Relaxed structures: MgHfNi4

One point defect at a time was put into MgHfNi4: Mg vacancy; Hf-on-Mg antisite; H interstitial. The perfect cell has 24 atoms. Its lattice was held, and the atoms relaxed.

MgHfNi4 (F-43m), relaxed in r2SCAN+rVV10:
{"group": "F-43m", "cell": {"a": 6.755}, "sites": [["Hf", "4d", 0.25, 0.25, 0.75], ["Mg", "4a", 0, 0, 0], ["Ni", "16e", 0.1257, 0.1257, 0.3743]]}

A neutral Mg vacancy in MgHfNi4 (F-43m), 24-atom cell, relaxed in r2SCAN:
{"group": "P-43m", "cell": {"a": 6.777}, "sites": [["Hf", "4e", 0.2312, 0.2312, 0.7688], ["Mg", "3c", 0, 0.5, 0.5], ["Ni", "4e", 0.3755, 0.3755, 0.3755], ["Ni", "12i", 0.128, 0.128, 0.3776]]}

A neutral Mg vacancy in MgHfNi4 (F-43m), 24-atom cell, relaxed in PBEsol:
{"group": "P-43m", "cell": {"a": 6.754}, "sites": [["Hf", "4e", 0.2315, 0.2315, 0.7685], ["Mg", "3c", 0, 0.5, 0.5], ["Ni", "4e", 0.3755, 0.3755, 0.3755], ["Ni", "12i", 0.1277, 0.1277, 0.3774]]}

A neutral Mg vacancy in MgHfNi4 (F-43m), 24-atom cell, relaxed in r2SCAN+rVV10:
{"group": "P-43m", "cell": {"a": 6.755}, "sites": [["Hf", "4e", 0.2314, 0.2314, 0.7686], ["Mg", "3c", 0, 0.5, 0.5], ["Ni", "4e", 0.3755, 0.3755, 0.3755], ["Ni", "12i", 0.128, 0.128, 0.3775]]}

A neutral Hf-on-Mg antisite in MgHfNi4 (F-43m), 24-atom cell, relaxed in r2SCAN:
{"group": "P-43m", "cell": {"a": 6.777}, "sites": [["Hf", "1a", 0, 0, 0], ["Hf", "4e", 0.2556, 0.2556, 0.7444], ["Mg", "3c", 0, 0.5, 0.5], ["Ni", "4e", 0.3735, 0.3735, 0.3735], ["Ni", "12i", 0.1241, 0.1241, 0.3728]]}

A neutral Hf-on-Mg antisite in MgHfNi4 (F-43m), 24-atom cell, relaxed in PBEsol:
{"group": "P-43m", "cell": {"a": 6.754}, "sites": [["Hf", "1a", 0, 0, 0], ["Hf", "4e", 0.2552, 0.2552, 0.7448], ["Mg", "3c", 0, 0.5, 0.5], ["Ni", "4e", 0.3737, 0.3737, 0.3737], ["Ni", "12i", 0.1241, 0.1241, 0.3728]]}

A neutral Hf-on-Mg antisite in MgHfNi4 (F-43m), 24-atom cell, relaxed in r2SCAN+rVV10:
{"group": "P-43m", "cell": {"a": 6.755}, "sites": [["Hf", "1a", 0, 0, 0], ["Hf", "4e", 0.2555, 0.2555, 0.7445], ["Mg", "3c", 0, 0.5, 0.5], ["Ni", "4e", 0.3735, 0.3735, 0.3735], ["Ni", "12i", 0.1242, 0.1242, 0.3728]]}

A neutral H interstitial in MgHfNi4 (F-43m), 24-atom cell, relaxed in r2SCAN:
25
Lattice="0 6.7766 0 0 0 6.7766 6.7766 0 0" pbc="T T T"
Mg 0.02 0.006 0.02
Mg 3.399 3.397 0.007
Ni 5.947 4.241 0.85
Ni 4.271 5.941 0.843
Ni 2.555 0.854 0.866
Ni 0.86 2.53 0.86
Hf 5.103 1.708 1.684
Hf 1.702 5.09 1.702
Ni 2.541 2.532 2.541
Ni 4.291 4.207 2.495
Ni 5.958 5.938 2.528
Ni 0.866 0.854 2.555
Mg 3.391 0.116 3.391
Mg 0.007 3.397 3.399
H 3.655 5.033 3.655
Ni 5.929 0.859 4.239
Ni 4.248 2.528 4.248
Ni 2.495 4.207 4.291
Ni 0.843 5.941 4.271
Hf 1.684 1.708 5.103
Hf 5.112 5.107 5.112
Ni 4.239 0.859 5.929
Ni 5.931 2.533 5.931
Ni 0.85 4.241 5.947
Ni 2.528 5.938 5.958

A neutral H interstitial in MgHfNi4 (F-43m), 24-atom cell, relaxed in PBEsol:
25
Lattice="0 6.7544 0 0 0 6.7544 6.7544 0 0" pbc="T T T"
Mg 0.022 0.007 0.022
Mg 3.387 3.385 0.004
Ni 5.929 4.228 0.848
Ni 4.255 5.922 0.84
Ni 2.545 0.849 0.86
Ni 0.856 2.523 0.856
Hf 5.085 1.702 1.677
Hf 1.699 5.073 1.699
Ni 0.86 0.849 2.545
Ni 2.532 2.521 2.532
Ni 4.271 4.188 2.482
Ni 5.933 5.917 2.525
Mg 3.379 0.119 3.379
Mg 0.004 3.385 3.387
H 3.656 5.018 3.656
Ni 5.911 0.857 4.226
Ni 4.233 2.524 4.233
Ni 2.482 4.188 4.271
Ni 0.84 5.922 4.255
Hf 1.677 1.702 5.085
Hf 5.1 5.093 5.1
Ni 4.226 0.857 5.911
Ni 5.913 2.528 5.913
Ni 0.848 4.228 5.929
Ni 2.525 5.917 5.933

A neutral H interstitial in MgHfNi4 (F-43m), 24-atom cell, relaxed in r2SCAN+rVV10:
25
Lattice="0 6.7546 0 0 0 6.7546 6.7546 0 0" pbc="T T T"
Mg 0.02 0.005 0.02
Mg 3.388 3.386 0.007
Ni 5.928 4.228 0.847
Ni 4.257 5.921 0.841
Ni 2.547 0.851 0.863
Ni 0.858 2.521 0.858
Hf 5.087 1.702 1.679
Hf 1.698 5.073 1.698
Ni 0.863 0.851 2.547
Ni 2.532 2.524 2.532
Ni 4.278 4.192 2.487
Ni 5.938 5.918 2.521
Mg 3.38 0.118 3.38
Mg 0.007 3.386 3.388
H 3.638 5.023 3.638
Ni 5.91 0.856 4.226
Ni 4.235 2.52 4.235
Ni 2.487 4.192 4.278
Ni 0.841 5.921 4.257
Hf 1.679 1.702 5.087
Hf 5.095 5.09 5.095
Ni 4.226 0.856 5.91
Ni 5.912 2.525 5.912
Ni 0.847 4.228 5.928
Ni 2.521 5.918 5.938
